Relaxed structures: Cr2HfCN2

Shear strain was applied to Cr2HfCN2 between [110] and [001]. The strain is the decrease of the right angle between them, in hundredths of a radian. Indices refer to the conventional cell of the ordered crystal (I4/mmm). Only the atoms relaxed in the strained cells.

Cr2HfCN2 (I4/mmm), +2.25% shear strain between [110] and [001], spin-polarized, not the ground state, relaxed in PBE (VASP):
{"group": "C2/m", "cell": {"a": 4.418, "b": 4.417, "c": 6.672, "beta": 108.04}, "sites": [["C", "2b", 0, 0.5, 0], ["Cr", "4i", 0.1635, 0.5, 0.3377], ["Hf", "2a", 0, 0, 0], ["N", "4i", 0.1756, 0, 0.3486]]}

Cr2HfCN2 (I4/mmm), +4.5% shear strain between [110] and [001], spin-polarized, not the ground state, relaxed in PBE (VASP):
{"group": "C2/m", "cell": {"a": 4.419, "b": 4.417, "c": 6.626, "beta": 106.88}, "sites": [["C", "2b", 0, 0.5, 0], ["Cr", "4i", 0.1532, 0.5, 0.3373], ["Hf", "2a", 0, 0, 0], ["N", "4i", 0.1788, 0, 0.349]]}

Cr2HfCN2 (I4/mmm), +6.75% shear strain between [110] and [001], spin-polarized, not the ground state, relaxed in PBE (VASP):
{"group": "C2/m", "cell": {"a": 4.42, "b": 4.417, "c": 6.58, "beta": 105.71}, "sites": [["C", "2b", 0, 0.5, 0], ["Cr", "4i", 0.1446, 0.5, 0.3368], ["Hf", "2a", 0, 0, 0], ["N", "4i", 0.1805, 0, 0.3496]]}
